Relaxed structures: NbSiAs

One point defect at a time was put into NbSiAs: As vacancy; Nb vacancy. The perfect cell has 24 atoms. Its lattice was held, and the atoms relaxed.

A neutral As vacancy in NbSiAs (P4/nmm), 24-atom cell, relaxed in PBEsol (GPAW):
{"group": "I4mm", "cell": {"a": 6.951, "c": 15.751}, "sites": [["As", "2a", 0, 0, 0.8032], ["As", "4b", 0, 0.5, 0.305], ["As", "8c", 0.2473, 0.2473, 0.1971], ["Nb", "2a", 0, 0, 0.1308], ["Nb", "2a", 0, 0, 0.6276], ["Nb", "4b", 0, 0.5, 0.1275], ["Nb", "8c", 0.2455, 0.2455, 0.8721], ["Si", "8d", 0, 0.2492, 0.4978], ["Si", "8d", 0, 0.2493, 0.9999]]}

A neutral Nb vacancy in NbSiAs (P4/nmm), 24-atom cell, relaxed in PBEsol (GPAW):
{"group": "I4mm", "cell": {"a": 6.951, "c": 15.751}, "sites": [["As", "2a", 0, 0, 0.4403], ["As", "2a", 0, 0, 0.9493], ["As", "4b", 0, 0.5, 0.4443], ["As", "8c", 0.2466, 0.2466, 0.5588], ["Nb", "2a", 0, 0, 0.1218], ["Nb", "4b", 0, 0.5, 0.1211], ["Nb", "8c", 0.2491, 0.2491, 0.8777], ["Si", "8d", 0, 0.2467, 0.7477], ["Si", "8d", 0, 0.2511, 0.2496]]}
